Relaxed structures: Mo5S7SeTe2

Sheets with different numbers of layers were taken from layered Mo5S7SeTe2, stacked as in the bulk. Each sheet stands free in vacuum, and its atoms and in-plane lattice relaxed.

Mo5S7SeTe2 (Cm), relaxed in rVV10:
{"group": "Cm", "cell": {"a": 13.193, "b": 3.308, "c": 14.867, "beta": 108.62}, "sites": [["Mo", "2a", 0.0059, 0, 0.9933], ["Mo", "2a", 0.103, 0.5, 0.1994], ["Mo", "2a", 0.1969, 0, 0.4065], ["Mo", "2a", 0.2963, 0.5, 0.6011], ["Mo", "2a", 0.4007, 0, 0.7995], ["S", "2a", 0.0817, 0.5, 0.9111], ["S", "2a", 0.1521, 0, 0.5527], ["S", "2a", 0.2724, 0.5, 0.3266], ["S", "2a", 0.3614, 0, 0.9479], ["S", "2a", 0.3762, 0, 0.5222], ["S", "2a", 0.4634, 0.5, 0.1405], ["S", "2a", 0.4748, 0.5, 0.7165], ["Se", "2a", 0.2425, 0.5, 0.7523], ["Te", "2a", 0.0206, 0.5, 0.3492], ["Te", "2a", 0.214, 0, 0.1152]]}

A sheet of Mo5S7SeTe2 (Cm), 1 layer, relaxed in r2SCAN+D3(BJ):
15
Lattice="14.0926 0.0012 0 -0.3763 3.2338 0 0 0 17.0607" pbc="T T F"
Te 9.329 1.086 6.53
Se 3.656 0.425 6.791
S 6.247 2.366 6.899
S 0.701 1.72 7.074
S 11.953 3.03 7.139
Mo 5.553 0.646 8.442
Mo 8.084 2.579 8.424
Mo 2.592 1.94 8.517
Mo 11.129 1.295 8.567
Mo 0.073 0.009 8.655
S 9.167 1.067 9.934
S 3.749 0.436 10.004
S 6.267 2.368 9.978
S 0.848 1.737 10.152
Te 11.843 3.017 10.543

A sheet of Mo5S7SeTe2 (Cm), 1 layer, relaxed in rVV10:
15
Lattice="14.2734 -0.0006 0 -0.3816 3.2789 0 0 0 17.0607" pbc="T T F"
Te 9.447 1.099 6.494
Se 3.703 0.431 6.759
S 6.327 2.398 6.878
S 0.709 1.744 7.054
S 12.105 3.07 7.12
Mo 5.626 0.655 8.443
Mo 8.187 2.614 8.426
Mo 2.625 1.967 8.518
Mo 11.271 1.312 8.567
Mo 0.074 0.009 8.658
S 3.796 0.442 10.025
S 9.287 1.081 9.954
S 6.347 2.4 10.001
S 0.858 1.761 10.176
Te 11.994 3.057 10.58

A sheet of Mo5S7SeTe2 (Cm), 2 layers, relaxed in r2SCAN+D3(BJ):
30
Lattice="14.0928 0.0012 0 -0.3763 3.2339 0 0 0 23.6008" pbc="T T F"
Te 9.288 1.081 6.521
Se 3.625 0.422 6.844
S 6.198 2.36 6.932
S 0.691 1.719 7.1
S 11.943 3.029 7.123
Mo 8.052 2.576 8.425
Mo 5.525 0.643 8.486
Mo 11.109 1.293 8.543
Mo 2.564 1.937 8.569
Mo 0.045 0.005 8.666
S 9.157 1.066 9.911
S 6.254 2.367 10.013
S 3.723 0.433 10.057
S 0.798 1.732 10.18
Te 11.801 3.012 10.529
Te 8.327 2.608 13.077
Se 2.665 1.949 13.291
S 5.635 0.656 13.414
S 0.076 0.009 13.581
S 11.304 1.316 13.692
Mo 1.972 0.23 15.017
Mo 7.457 0.868 14.964
Mo 4.554 2.169 14.951
Mo 10.119 2.816 15.121
Mo 13.167 1.532 15.169
S 5.628 0.655 16.496
S 2.746 1.958 16.506
S 8.156 2.588 16.481
S 0.233 0.027 16.657
Te 11.236 1.308 17.083

A sheet of Mo5S7SeTe2 (Cm), 2 layers, relaxed in rVV10:
30
Lattice="14.2875 -0.0005 0 -0.3819 3.282 0 0 0 23.6008" pbc="T T F"
Te 9.423 1.097 6.465
Se 3.684 0.429 6.795
S 6.291 2.395 6.892
S 0.71 1.746 7.062
S 12.117 3.073 7.083
Mo 8.171 2.614 8.405
Mo 5.611 0.653 8.469
Mo 11.272 1.312 8.521
Mo 2.607 1.967 8.553
Mo 0.055 0.006 8.65
S 9.295 1.082 9.908
S 6.349 2.402 10.019
S 3.783 0.44 10.062
S 0.815 1.758 10.187
Te 11.972 3.057 10.547
Te 8.431 2.644 13.063
Se 2.694 1.977 13.272
S 5.706 0.664 13.41
S 0.069 0.008 13.579
S 11.45 1.332 13.696
Mo 1.991 0.232 15.034
Mo 7.551 0.879 14.986
Mo 4.609 2.2 14.968
Mo 10.247 2.856 15.144
Mo 13.341 1.553 15.191
S 5.695 0.663 16.537
S 2.775 1.986 16.542
S 8.26 2.624 16.524
S 0.229 0.027 16.699
Te 11.382 1.325 17.141
